Relaxed structures: Si11C

One point defect at a time was put into Si11C: Si vacancy (site 2 of 11); O interstitial. The perfect cell has 36 atoms. Its lattice was held, and the atoms relaxed.

Si11C (Cm), relaxed in r2SCAN (VASP):
{"group": "Cm", "cell": {"a": 13.846, "b": 3.699, "c": 8.899, "beta": 106.16}, "sites": [["C", "2a", 0.0915, 0.5, 0.7476], ["Si", "2a", 0.0355, 0.5, 0.1233], ["Si", "2a", 0.0781, 0, 0.6248], ["Si", "2a", 0.1321, 0, 0.2087], ["Si", "2a", 0.1966, 0, 0.4788], ["Si", "2a", 0.2261, 0.5, 0.9004], ["Si", "2a", 0.2509, 0, 0.0675], ["Si", "2a", 0.2979, 0.5, 0.534], ["Si", "2a", 0.3724, 0.5, 0.7978], ["Si", "2a", 0.4103, 0, 0.2505], ["Si", "2a", 0.427, 0.5, 0.4152], ["Si", "2a", 0.4816, 0, 0.8516]]}

A neutral Si vacancy (site 2 of 11) in Si11C (Cm), 36-atom cell, relaxed in r2SCAN (VASP):
35
Lattice="-6.9231 -5.5488 0.0113 6.9231 -5.5488 -0.0113 -2.4635 0 8.5511" pbc="T T T"
Si 3.282 -7.387 0.552
Si -3.616 -5.549 0.581
Si 3.282 -3.71 0.552
Si 0.133 -9.231 1.107
Si 0.19 -5.549 1.051
Si 0.133 -1.867 1.107
Si 1.32 -7.383 1.833
Si -5.619 -5.549 1.756
Si 1.32 -3.715 1.833
Si -1.933 -9.554 2.137
Si -1.858 -5.549 2.13
Si -1.933 -1.543 2.137
Si -2.038 -7.517 3.506
Si -2.038 -3.58 3.506
Si 1.747 -7.265 4.13
Si -5.527 -5.549 4.071
Si 1.747 -3.833 4.13
Si -4.14 -7.368 4.548
Si -4.14 -3.73 4.548
Si 3.382 -5.549 4.581
Si -0.416 -7.36 5.304
Si -0.416 -3.738 5.304
Si -7.623 -5.549 5.372
C -0.617 -5.549 6.336
C -0.611 -9.216 6.403
C -0.611 -1.882 6.403
Si -3.76 -7.386 6.811
Si -3.76 -3.712 6.811
Si 3.184 -5.549 6.874
Si -2.374 -9.209 7.328
Si -2.373 -5.549 7.272
Si -2.374 -1.889 7.328
Si 0.854 -5.549 7.649
Si -6.024 -7.391 7.693
Si -6.024 -3.707 7.693

A neutral Si vacancy (site 2 of 11) in Si11C (Cm), 36-atom cell, relaxed in PBEsol (VASP):
35
Lattice="-6.9072 -5.5359 0.0133 6.9072 -5.5359 -0.0133 -2.4602 0 8.5355" pbc="T T T"
Si 3.282 -7.367 0.569
Si -3.608 -5.536 0.578
Si 3.282 -3.705 0.569
Si 0.191 -5.536 1.036
Si 0.095 -9.211 1.113
Si 0.095 -1.861 1.113
Si -5.613 -5.536 1.748
Si 1.31 -7.37 1.846
Si 1.31 -3.702 1.846
Si -1.85 -5.536 2.129
Si -1.95 -9.617 2.203
Si -1.95 -1.455 2.203
Si -2.018 -7.515 3.49
Si -2.018 -3.557 3.49
Si 1.754 -7.202 4.147
Si -5.534 -5.536 4.067
Si 1.754 -3.87 4.147
Si -4.131 -7.358 4.519
Si 3.51 -5.536 4.481
Si -4.131 -3.713 4.519
Si -0.419 -7.341 5.312
Si -0.419 -3.731 5.312
Si -7.624 -5.536 5.365
C -0.625 -5.536 6.317
C -0.611 -9.18 6.385
C -0.611 -1.891 6.385
Si -3.763 -7.371 6.79
Si 3.166 -5.536 6.807
Si -3.763 -3.7 6.79
Si -2.365 -5.536 7.244
Si -2.365 -9.189 7.305
Si -2.365 -1.883 7.305
Si 0.842 -5.536 7.623
Si -6.018 -7.38 7.675
Si -6.018 -3.692 7.675

A neutral O interstitial in Si11C (Cm), 36-atom cell, relaxed in r2SCAN (VASP):
37
Lattice="-6.9231 -5.5488 0.0113 6.9231 -5.5488 -0.0113 -2.4635 0 8.5511" pbc="T T T"
Si 3.289 -7.42 0.535
Si -3.634 -5.601 0.546
Si 3.335 -3.736 0.489
Si 0.196 -9.285 1.006
Si 0.176 -5.581 1.046
Si 0.176 -1.891 1.046
Si 1.353 -3.736 1.673
Si 1.305 -7.434 1.761
Si -5.618 -5.587 1.773
Si -1.842 -9.285 2.089
Si -1.864 -5.552 2.1
Si -1.864 -1.92 2.1
Si -1.915 -7.404 3.474
Si 5.008 -5.617 3.463
Si -2.111 -3.736 3.534
Si 1.968 -3.736 3.875
Si 1.535 -7.406 4.071
Si -5.388 -5.615 4.083
Si -3.95 -7.347 4.487
Si 2.973 -5.674 4.476
Si -4.18 -3.736 4.565
O 0.798 -3.736 5.005
Si -0.462 -7.401 5.336
Si -7.385 -5.62 5.347
Si -0.726 -3.736 5.476
C -0.607 -9.285 6.352
C -0.713 -5.599 6.415
C -0.713 -1.874 6.415
Si -3.796 -7.454 6.769
Si 3.127 -5.567 6.757
Si -3.791 -3.736 6.825
Si -2.388 -9.285 7.24
Si -2.457 -5.621 7.304
Si -2.457 -1.851 7.304
Si -6.071 -7.435 7.64
Si 0.852 -5.586 7.628
Si -6.062 -3.736 7.683

A neutral O interstitial in Si11C (Cm), 36-atom cell, relaxed in PBEsol (VASP):
37
Lattice="-6.9072 -5.5359 0.0133 6.9072 -5.5359 -0.0133 -2.4602 0 8.5355" pbc="T T T"
Si 3.271 -7.401 0.525
Si -3.637 -5.589 0.539
Si 3.308 -3.727 0.481
Si 0.193 -9.263 0.987
Si 0.18 -5.573 1.034
Si 0.18 -1.882 1.034
Si 1.339 -3.727 1.696
Si 1.301 -7.422 1.773
Si -5.606 -5.568 1.787
Si -1.846 -9.263 2.069
Si -1.861 -5.537 2.078
Si -1.861 -1.917 2.078
Si 5.025 -5.604 3.446
Si -1.882 -7.387 3.459
Si -2.08 -3.727 3.52
Si 1.971 -3.727 3.897
Si 1.516 -7.392 4.083
Si -5.391 -5.598 4.096
Si -3.923 -7.313 4.472
Si 2.984 -5.678 4.459
Si -4.152 -3.727 4.551
O 0.836 -3.727 5.083
Si -0.471 -7.392 5.357
Si -7.378 -5.598 5.371
Si -0.73 -3.727 5.487
C -0.613 -9.263 6.322
C -0.722 -5.599 6.386
C -0.722 -1.856 6.386
Si 3.104 -5.552 6.746
Si -3.804 -7.439 6.759
Si -3.784 -3.727 6.818
Si -2.378 -9.263 7.21
Si -2.448 -5.613 7.28
Si -2.448 -1.842 7.28
Si -6.079 -7.415 7.607
Si 0.828 -5.576 7.594
Si -6.063 -3.727 7.652
